Relaxed structures: Y4Hf2As5P

In Y4Hf2As5P, a fraction x of the Hf atoms was replaced by Zr. Every composition used one cell of 12 atoms with 2 of these sites, and the atoms and the lattice relaxed.

Y4HfZrAs5P (Cm), relaxed in PBEsol (VASP):
{"group": "Cm", "cell": {"a": 20.61, "b": 3.939, "c": 6.823, "beta": 109.3}, "sites": [["As", "2a", 0.0771, 0.5, 0.908], ["As", "2a", 0.2483, 0, 0.2498], ["As", "2a", 0.2504, 0.5, 0.7487], ["As", "2a", 0.4224, 0, 0.0916], ["As", "2a", 0.4254, 0.5, 0.5896], ["Hf", "2a", 0.003, 0.5, 0.495], ["P", "2a", 0.0762, 0, 0.4122], ["Y", "2a", 0.1607, 0.5, 0.3311], ["Y", "2a", 0.1629, 0, 0.8252], ["Y", "2a", 0.3348, 0.5, 0.1705], ["Y", "2a", 0.3369, 0, 0.6679], ["Zr", "2a", 0.0018, 0, 0.0103]]}

Y4Zr2As5P (Cm), relaxed in PBEsol (VASP):
{"group": "Cm", "cell": {"a": 20.649, "b": 3.946, "c": 6.832, "beta": 109.28}, "sites": [["As", "2a", 0.0776, 0.5, 0.9107], ["As", "2a", 0.2485, 0, 0.2489], ["As", "2a", 0.2502, 0.5, 0.7497], ["As", "2a", 0.4221, 0, 0.0889], ["As", "2a", 0.4244, 0.5, 0.591], ["P", "2a", 0.0773, 0, 0.4107], ["Y", "2a", 0.1613, 0.5, 0.332], ["Y", "2a", 0.1627, 0, 0.8248], ["Y", "2a", 0.3351, 0.5, 0.171], ["Y", "2a", 0.3363, 0, 0.6671], ["Zr", "2a", 0.0018, 0, 0.0101], ["Zr", "2a", 0.0029, 0.5, 0.4952]]}
